Ag2In3 (P-3m1)

Ag2In3 was modelled from Ag2Sn3 (P-3m1; itself made from Au3In2 by substitution) by replacing Sn by In.

How was it computed?
VASP relaxed the cell in PBE, with PBE PAW potentials (Ag, In_d), a 450 eV cutoff, Gaussian smearing of 0.1 eV. A copy was also relaxed with the machine-learned potential PET-OMat-S and r2SCAN (VASP).

Computing times, on virtual CPUs of a shared server
Method | k-points | One run
PBE (VASP) | 9×9×6 | 2.9 min on 1 CPU
r2SCAN (VASP) | 9×9×6 | 4.6 min on 4 CPUs
PET-OMat-S | n/a | under 1 s on 1 CPU
One run is the wall time to compute the 5-atom cell from scratch, at fixed geometry with those k-points, plus any analysis of its bands, orbitals and charges, which differs between methods.

The density of states is a broadened average over interpolated bands, and can be 20% or more from the value at the Fermi level itself.

Where are the atoms?
The crystal is trigonal (P-3m1). Its primitive cell in JSON:
{"lattice_angstrom": [[2.3984, 0.0, 4.1542], [2.3984, 0.0, -4.1542], [0.0, 6.0187, 0.0]], "species": ["Ag", "Ag", "In", "In", "In"], "fractional": [[0.6667, 0.3333, 0.1643], [0.3333, 0.6667, 0.8357], [0.6667, 0.3333, 0.6483], [0.3333, 0.6667, 0.3517], [0.0, 0.0, 0.0]]}

What is known of its stability?
At 0 K, PET-OMat-S finds no imaginary vibration in a supercell of 40 atoms.

What does the calculation predict?
Property | PBE | PET-OMat-S | r2SCAN
Formation energy (eV/atom) | 0.012 | −0.011 | n/a
Volume per atom (Å³) | 23.99 | 23.98 | 22.93
Bulk modulus (GPa) | n/a | 53 | n/a
Density of states at E_F (states/eV per atom) | 0.41 | n/a | 0.37
Highest phonon at Γ (cm⁻¹) | n/a | 145 | n/a

It has no band gap in PBE.